Monoclinic BaCa3Zn4Ge4 from first principles

BaCa3Zn4Ge4 was derived from BaZnGe (P63/mmc) by replacing 75% of the Ba by Ca in an ordered pattern.

Structure relaxed by r2SCAN in a DFT program. Relaxed separately: the hybrid HSE06, PBEsol and the machine-learned potential PET-OMat-S.

Computing times, on virtual CPUs of a shared AMD EPYC server
Method | k-points | One run
r2SCAN | 7×7×7 | 1.9 min on 2 CPUs
PBEsol | 7×7×7 | 3 min on 1 CPU
HSE06 | 7×7×7 | 79 s on 16 CPUs
HISS | 7×7×7 | 63 s on 16 CPUs
PET-OMat-S | n/a | under 1 s on 1 CPU
One run is the wall time to compute the 12-atom cell from scratch, at fixed geometry with those k-points, plus any analysis of its bands, orbitals and charges, which differs between methods.

HSE06 tends to make a metal's bands too wide and its moments too large, so a GGA is often nearer to measurement. The density of states is a broadened average over interpolated bands, and can be 20% or more from the value at the Fermi level itself.

Property | Method and value
Formation energy (eV/atom) | r2SCAN gives −0.596, HSE06 gives −0.543, PBEsol gives −0.530, PET-OMat-S gives −0.502
Volume per atom (Å³) | r2SCAN gives 23.19, HSE06 gives 23.56, PBEsol gives 22.45, PET-OMat-S gives 23.74
Bulk modulus (GPa) | PBEsol gives 52, PET-OMat-S gives 42
Density of states within 0.4 eV of E_F (states/eV per atom) | r2SCAN gives 0.20, HSE06 gives 0.14, PBEsol gives 0.26
Shear modulus (GPa) | PBEsol gives 36, PET-OMat-S gives 28
Debye temperature from elasticity (K) | PBEsol gives 315, PET-OMat-S gives 280

It has no band gap in r2SCAN. It has none in HSE06 or HISS either.

At 0 K, r2SCAN finds no imaginary vibration at the zone centre. Its r2SCAN energy of mixing from BaZnGe and CaZnGe in the P63/mmc structure is +19 meV/atom.

{"space_group": "C2/m (No. 12)", "abc_angstrom": [18.867, 4.303, 7.454], "angles": [90, 113.16, 90], "sites": [["Zn", "4i", 0.1344, 0, 0.4657], ["Zn", "4i", 0.3649, 0, 0.0291], ["Ge", "4i", 0.1316, 0, 0.803], ["Ge", "4i", 0.6312, 0, 0.2942], ["Ca", "4i", 0.2508, 0, 0.2476], ["Ca", "2a", 0, 0, 0], ["Ba", "2d", 0, 0.5, 0.5]]}